Relaxed structures: BaSrOS

In BaSrOS, every S atom was replaced by Se or Te. Each began in the structure of BaSrOS, and the atoms and the lattice relaxed within its symmetry.

BaSrOS (P4/mmm), unstable to distortion according to a learned potential, relaxed in LDA (GPAW):
{"group": "P4/mmm", "cell": {"a": 3.999, "c": 5.984}, "sites": [["Ba", "1c", 0.5, 0.5, 0], ["O", "1a", 0, 0, 0], ["S", "1d", 0.5, 0.5, 0.5], ["Sr", "1b", 0, 0, 0.5]]}

BaSrOSe (P4/mmm), unstable to distortion according to a learned potential, relaxed in LDA (GPAW):
{"group": "P4/mmm", "cell": {"a": 4.087, "c": 6.16}, "sites": [["Ba", "1c", 0.5, 0.5, 0], ["O", "1a", 0, 0, 0], ["Se", "1d", 0.5, 0.5, 0.5], ["Sr", "1b", 0, 0, 0.5]]}

BaSrOTe (P4/mmm), unstable to distortion according to a learned potential, relaxed in LDA (GPAW):
{"group": "P4/mmm", "cell": {"a": 4.269, "c": 6.491}, "sites": [["Ba", "1c", 0.5, 0.5, 0], ["O", "1a", 0, 0, 0], ["Sr", "1b", 0, 0, 0.5], ["Te", "1d", 0.5, 0.5, 0.5]]}

BaSrOSe (P4/mmm), held on the lattice of BaSrOS, relaxed in PBE (Quantum ESPRESSO):
{"group": "P4/mmm", "cell": {"a": 4.089, "c": 6.138}, "sites": [["Ba", "1c", 0.5, 0.5, 0], ["O", "1a", 0, 0, 0], ["Se", "1d", 0.5, 0.5, 0.5], ["Sr", "1b", 0, 0, 0.5]]}

BaSrOSe (P4/mmm), held on the lattice of BaSrOS, relaxed in LDA (GPAW):
{"group": "P4/mmm", "cell": {"a": 3.999, "c": 5.984}, "sites": [["Ba", "1c", 0.5, 0.5, 0], ["O", "1a", 0, 0, 0], ["Se", "1d", 0.5, 0.5, 0.5], ["Sr", "1b", 0, 0, 0.5]]}
